Relaxed structures: Sc2InSe

In Sc2InSe, every Se atom was replaced by S or Te. Each began in the structure of Sc2InSe, and the atoms and the lattice relaxed within its symmetry.

Sc2InSe (P63/mmc), relaxed in r2SCAN (VASP):
{"group": "P6_3/mmc", "cell": {"a": 3.693, "c": 15.309}, "sites": [["In", "2c", "1/3", "2/3", 0.25], ["Sc", "4f", "1/3", "2/3", 0.6062], ["Se", "2a", 0, 0, 0]]}

Sc2InSe (P63/mmc), relaxed in PBEsol (VASP):
{"group": "P6_3/mmc", "cell": {"a": 3.634, "c": 15.262}, "sites": [["In", "2c", "1/3", "2/3", 0.25], ["Sc", "4f", "1/3", "2/3", 0.6047], ["Se", "2a", 0, 0, 0]]}

Sc2InSe (P63/mmc), relaxed in LDA (GPAW):
{"group": "P6_3/mmc", "cell": {"a": 3.598, "c": 15.001}, "sites": [["In", "2c", "1/3", "2/3", 0.25], ["Sc", "4f", "1/3", "2/3", 0.605], ["Se", "2a", 0, 0, 0]]}

Sc2InSe (P63/mmc), relaxed in SG4 (VASP):
{"group": "P6_3/mmc", "cell": {"a": 3.622, "c": 15.35}, "sites": [["In", "2c", "1/3", "2/3", 0.25], ["Sc", "4f", "1/3", "2/3", 0.6042], ["Se", "2a", 0, 0, 0]]}

Sc2InSe (P63/mmc), relaxed in r2SCAN+rVV10 (VASP):
{"group": "P6_3/mmc", "cell": {"a": 3.677, "c": 15.278}, "sites": [["In", "2c", "1/3", "2/3", 0.25], ["Sc", "4f", "1/3", "2/3", 0.6062], ["Se", "2a", 0, 0, 0]]}

Sc2InSe (P63/mmc), relaxed in HSE06 (VASP):
{"group": "P6_3/mmc", "cell": {"a": 3.665, "c": 15.385}, "sites": [["In", "2c", "1/3", "2/3", 0.25], ["Sc", "4f", "1/3", "2/3", 0.6055], ["Se", "2a", 0, 0, 0]]}

Sc2InS (P63/mmc), relaxed in PBEsol (VASP):
{"group": "P6_3/mmc", "cell": {"a": 3.533, "c": 15.029}, "sites": [["In", "2c", "1/3", "2/3", 0.25], ["S", "2a", 0, 0, 0], ["Sc", "4f", "1/3", "2/3", 0.5972]]}

Sc2InS (P63/mmc), relaxed in SG4 (VASP):
{"group": "P6_3/mmc", "cell": {"a": 3.525, "c": 15.09}, "sites": [["In", "2c", "1/3", "2/3", 0.25], ["S", "2a", 0, 0, 0], ["Sc", "4f", "1/3", "2/3", 0.5969]]}

Sc2InS (P63/mmc), relaxed in LDA (SIESTA):
{"group": "P6_3/mmc", "cell": {"a": 3.502, "c": 14.842}, "sites": [["In", "2c", "1/3", "2/3", 0.25], ["S", "2a", 0, 0, 0], ["Sc", "4f", "1/3", "2/3", 0.5974]]}

Sc2InTe (P63/mmc), relaxed in PBEsol (VASP):
{"group": "P6_3/mmc", "cell": {"a": 3.834, "c": 15.417}, "sites": [["In", "2c", "1/3", "2/3", 0.25], ["Sc", "4f", "1/3", "2/3", 0.618], ["Te", "2a", 0, 0, 0]]}

Sc2InTe (P63/mmc), relaxed in LDA (GPAW):
{"group": "P6_3/mmc", "cell": {"a": 3.796, "c": 15.136}, "sites": [["In", "2c", "1/3", "2/3", 0.25], ["Sc", "4f", "1/3", "2/3", 0.6181], ["Te", "2a", 0, 0, 0]]}

Sc2InTe (P63/mmc), relaxed in SG4 (VASP):
{"group": "P6_3/mmc", "cell": {"a": 3.8, "c": 15.646}, "sites": [["In", "2c", "1/3", "2/3", 0.25], ["Sc", "4f", "1/3", "2/3", 0.6171], ["Te", "2a", 0, 0, 0]]}

Sc2InTe (P63/mmc), relaxed in r2SCAN+rVV10 (VASP):
{"group": "P6_3/mmc", "cell": {"a": 3.914, "c": 15.276}, "sites": [["In", "2c", "1/3", "2/3", 0.25], ["Sc", "4f", "1/3", "2/3", 0.6199], ["Te", "2a", 0, 0, 0]]}

Sc2InTe (P63/mmc), relaxed in HSE06 (VASP):
{"group": "P6_3/mmc", "cell": {"a": 3.88, "c": 15.505}, "sites": [["In", "2c", "1/3", "2/3", 0.25], ["Sc", "4f", "1/3", "2/3", 0.6187], ["Te", "2a", 0, 0, 0]]}

Sc2InTe (P63/mmc), held on the lattice of Sc2InSe, relaxed in r2SCAN (VASP):
{"group": "P6_3/mmc", "cell": {"a": 3.693, "c": 15.31}, "sites": [["In", "2c", "1/3", "2/3", 0.25], ["Sc", "4f", "1/3", "2/3", 0.6194], ["Te", "2a", 0, 0, 0]]}

Sc2InTe (P63/mmc), held on the lattice of Sc2InSe, relaxed in PBEsol (VASP):
{"group": "P6_3/mmc", "cell": {"a": 3.634, "c": 15.262}, "sites": [["In", "2c", "1/3", "2/3", 0.25], ["Sc", "4f", "1/3", "2/3", 0.6184], ["Te", "2a", 0, 0, 0]]}

Sc2InTe (P63/mmc), held on the lattice of Sc2InSe, relaxed in SG4 (VASP):
{"group": "P6_3/mmc", "cell": {"a": 3.622, "c": 15.353}, "sites": [["In", "2c", "1/3", "2/3", 0.25], ["Sc", "4f", "1/3", "2/3", 0.6179], ["Te", "2a", 0, 0, 0]]}

Sc2InTe (P63/mmc), held on the lattice of Sc2InSe, relaxed in LDA (SIESTA):
{"group": "P6_3/mmc", "cell": {"a": 3.609, "c": 15.062}, "sites": [["In", "2c", "1/3", "2/3", 0.25], ["Sc", "4f", "1/3", "2/3", 0.6189], ["Te", "2a", 0, 0, 0]]}
